Relaxed structures: SnSb2Te4

One point defect at a time was put into SnSb2Te4: Sn vacancy; Sn interstitial. The perfect cell has 28 atoms. Its lattice was held, and the atoms relaxed.

A neutral Sn interstitial in SnSb2Te4 (R-3m), 28-atom cell, relaxed in rev-vdW-DF2 (VASP):
{"group": "R-3m", "cell": {"a": 8.732, "c": 41.526}, "sites": [["Sb", "6c", 0, 0, 0.0806], ["Sb", "18h", 0.0077, 0.5038, 0.0766], ["Sn", "3a", 0, 0, 0], ["Sn", "3b", 0, 0, 0.5], ["Sn", "9d", 0, 0.5, 0.5], ["Te", "6c", 0, 0, 0.2112], ["Te", "6c", 0, 0, 0.3677], ["Te", "18h", 0.0006, 0.5003, 0.2104], ["Te", "18h", 0.0166, 0.5083, 0.3705]]}
